Y2AuCu3 (P4mm)

Y2AuCu3 was modelled from Y2AgCu3 (P4mm) by replacing Ag by Au.

r2SCAN: meta-GGA DFT (our DFT code), gave the structure
PBEsol: plane-wave DFT (our DFT code), relaxed for itself

Computing times, on virtual CPUs of a shared AMD EPYC server
Method | k-points | One run
r2SCAN (our DFT code) | 10×10×4 | 85 s on 1 CPU
PBEsol (our DFT code) | 10×10×4 | 53 s on 1 CPU
mBEEF (VASP) | 10×10×4 | not given
LAK (VASP) | 10×10×4 | not given
HSE06 (our DFT code) | 8×8×3 | 2.2 min on 2 CPUs
HSE03+SOC (our DFT code) | 8×8×3 | 3 min on 12 CPUs
One run is the wall time to compute the 6-atom cell from scratch, at fixed geometry with those k-points, plus any analysis of its bands, orbitals and charges, which differs between methods.

The plasma energy is the unscreened one, from the bands' slopes on the Fermi surface, which was sampled on a fine grid of its own, and not on the k-mesh. It is not the plasmon's energy, which is shifted by transitions between bands. Among metals that have been measured, Drude fits to optical data mostly come within 10% of such values for simple and noble metals. They are up to about 40% lower for transition metals and their compounds, and lower still for strongly correlated ones. The mean over directions is a root mean square. Spin-orbit coupling can matter with Au: in tests on metals with 5d elements, it lowered the plasma energy by 5% typically and 17% at most. The resistivity is only the part that phonons cause in a perfect, ordered crystal, by the Boltzmann equation with harmonic phonons and no thermal expansion. In tests, half of 74 compounds measured 1.1 to 2 times r2SCAN's value, or 1.2 to 2.1 times PBEsol's, in part from their defects. A quarter measured more, carbides often several times as much, and a few about a third less than was computed. Spin-orbit coupling is left out, and can matter with Au: in tests with Ta, W, Re, Ir and Pt, leaving it out put the resistivity 4 to 36% low. The mean over directions is the inverse of the mean conductivity, and is near a polycrystal's value.

The crystal is tetragonal (P4mm). Its primitive cell in POSCAR format:
Y2AuCu3
1.0
3.5436 0 0
0 3.5436 0
0 0 8.7909
Cu Y Au
3 2 1
Direct
0 0 0.3117
0 0 0.6559
0.5 0.5 0.1698
0 0 0.9935
0.5 0.5 0.4828
0.5 0.5 0.8145

Formation energy (eV/atom): r2SCAN gives −0.345, PBEsol gives −0.331
Volume per atom (Å³): r2SCAN gives 18.40, PBEsol gives 17.86
Resistivity from phonons at 300 K (mean over directions), in μΩ cm: PBEsol gives 19.8
Drude plasma energy (mean over directions), in eV: r2SCAN gives 4.30, PBEsol gives 4.25

It has no band gap in r2SCAN. It has none in HSE06 or HSE03+SOC either.

At 0 K, r2SCAN finds an imaginary vibration in a supercell of 192 atoms, which may only come from too few k-points, though PBEsol finds no imaginary vibration in a supercell of 192 atoms.